Relaxed structures: Cu2ZnSiS4

A uniaxial stress strained Cu2ZnSiS4 along [001]. Positive strain is tensile. The atoms and the rest of the lattice relaxed, so that the only stress is the imposed one.

Cu2ZnSiS4 (Pmn21), relaxed in AM05 (SIESTA):
{"group": "Pmn2_1", "cell": {"a": 7.289, "b": 6.381, "c": 6.094}, "sites": [["Cu", "4b", 0.2478, 0.8266, 0.9971], ["S", "2a", 0, 0.3185, 0.6532], ["S", "2a", 0, 0.6481, 0.1242], ["S", "4b", 0.239, 0.1629, 0.1269], ["Si", "2a", 0, 0.3297, 0.0074], ["Zn", "2a", 0, 0.6525, 0.5074]]}

Cu2ZnSiS4 (Pmn21), +0.75% uniaxial strain along [001], relaxed in r2SCAN (our DFT code):
{"group": "Pmn2_1", "cell": {"a": 7.299, "b": 6.398, "c": 6.161}, "sites": [["Cu", "4b", 0.2483, 0.8282, 0.996], ["S", "2a", 0, 0.3195, 0.6585], ["S", "2a", 0, 0.645, 0.1239], ["S", "4b", 0.2373, 0.166, 0.1265], ["Si", "2a", 0, 0.3299, 0.0074], ["Zn", "2a", 0, 0.6513, 0.5054]]}

Cu2ZnSiS4 (Pmn21), +0.75% uniaxial strain along [001], relaxed in AM05 (SIESTA):
{"group": "Pmn2_1", "cell": {"a": 7.275, "b": 6.368, "c": 6.139}, "sites": [["Cu", "4b", 0.2482, 0.8268, 0.996], ["S", "2a", 0, 0.3185, 0.655], ["S", "2a", 0, 0.6486, 0.1246], ["S", "4b", 0.2392, 0.163, 0.1276], ["Si", "2a", 0, 0.33, 0.0073], ["Zn", "2a", 0, 0.6521, 0.506]]}

Cu2ZnSiS4 (Pmn21), +1.5% uniaxial strain along [001], relaxed in r2SCAN (our DFT code):
{"group": "Pmn2_1", "cell": {"a": 7.286, "b": 6.386, "c": 6.207}, "sites": [["Cu", "4b", 0.2487, 0.8282, 0.9948], ["S", "2a", 0, 0.3194, 0.6603], ["S", "2a", 0, 0.6454, 0.1244], ["S", "4b", 0.2374, 0.1661, 0.127], ["Si", "2a", 0, 0.3301, 0.0073], ["Zn", "2a", 0, 0.6507, 0.5045]]}

Cu2ZnSiS4 (Pmn21), +1.5% uniaxial strain along [001], relaxed in AM05 (SIESTA):
{"group": "Pmn2_1", "cell": {"a": 7.26, "b": 6.354, "c": 6.185}, "sites": [["Cu", "4b", 0.2487, 0.827, 0.9949], ["S", "2a", 0, 0.3183, 0.6568], ["S", "2a", 0, 0.6491, 0.1251], ["S", "4b", 0.2394, 0.1633, 0.1283], ["Si", "2a", 0, 0.3302, 0.0071], ["Zn", "2a", 0, 0.6514, 0.5048]]}

Cu2ZnSiS4 (Pmn21), +2.25% uniaxial strain along [001], relaxed in r2SCAN (our DFT code):
{"group": "Pmn2_1", "cell": {"a": 7.274, "b": 6.374, "c": 6.253}, "sites": [["Cu", "4b", 0.249, 0.8283, 0.9936], ["S", "2a", 0, 0.3193, 0.6621], ["S", "2a", 0, 0.6457, 0.1249], ["S", "4b", 0.2376, 0.1662, 0.1275], ["Si", "2a", 0, 0.3303, 0.0072], ["Zn", "2a", 0, 0.6502, 0.5037]]}

Cu2ZnSiS4 (Pmn21), +2.25% uniaxial strain along [001], relaxed in PBEsol (our DFT code):
{"group": "Pmn2_1", "cell": {"a": 7.231, "b": 6.315, "c": 6.21}, "sites": [["Cu", "4b", 0.249, 0.8277, 0.9937], ["S", "2a", 0, 0.3176, 0.6587], ["S", "2a", 0, 0.6498, 0.1248], ["S", "4b", 0.2391, 0.1641, 0.1294], ["Si", "2a", 0, 0.3303, 0.0072], ["Zn", "2a", 0, 0.6507, 0.5033]]}

Cu2ZnSiS4 (Pmn21), +2.25% uniaxial strain along [001], relaxed in AM05 (SIESTA):
{"group": "Pmn2_1", "cell": {"a": 7.245, "b": 6.341, "c": 6.231}, "sites": [["Cu", "4b", 0.2491, 0.827, 0.9935], ["S", "2a", 0, 0.3181, 0.6587], ["S", "2a", 0, 0.6496, 0.1258], ["S", "4b", 0.2395, 0.1633, 0.1287], ["Si", "2a", 0, 0.3305, 0.0071], ["Zn", "2a", 0, 0.6506, 0.5042]]}

Cu2ZnSiS4 (Pmn21), +2.25% uniaxial strain along [001], other dimensions held, relaxed in r2SCAN (our DFT code):
{"group": "Pmn2_1", "cell": {"a": 7.312, "b": 6.41, "c": 6.253}, "sites": [["Cu", "4b", 0.2488, 0.8282, 0.9945], ["S", "2a", 0, 0.3195, 0.6614], ["S", "2a", 0, 0.6448, 0.1244], ["S", "4b", 0.2371, 0.1665, 0.1269], ["Si", "2a", 0, 0.3302, 0.0072], ["Zn", "2a", 0, 0.6502, 0.5044]]}

Cu2ZnSiS4 (Pmn21), +2.25% uniaxial strain along [001], other dimensions held, relaxed in PBEsol (our DFT code):
{"group": "Pmn2_1", "cell": {"a": 7.273, "b": 6.352, "c": 6.21}, "sites": [["Cu", "4b", 0.2488, 0.8279, 0.9949], ["S", "2a", 0, 0.3177, 0.6578], ["S", "2a", 0, 0.6491, 0.124], ["S", "4b", 0.2386, 0.1644, 0.1288], ["Si", "2a", 0, 0.3302, 0.0071], ["Zn", "2a", 0, 0.6509, 0.5039]]}

Cu2ZnSiS4 (Pmn21), +2.25% uniaxial strain along [001], other dimensions held, relaxed in AM05 (SIESTA):
{"group": "Pmn2_1", "cell": {"a": 7.289, "b": 6.382, "c": 6.231}, "sites": [["Cu", "4b", 0.2487, 0.8271, 0.9946], ["S", "2a", 0, 0.3183, 0.6577], ["S", "2a", 0, 0.6488, 0.1251], ["S", "4b", 0.239, 0.1637, 0.1281], ["Si", "2a", 0, 0.3305, 0.0069], ["Zn", "2a", 0, 0.651, 0.5051]]}
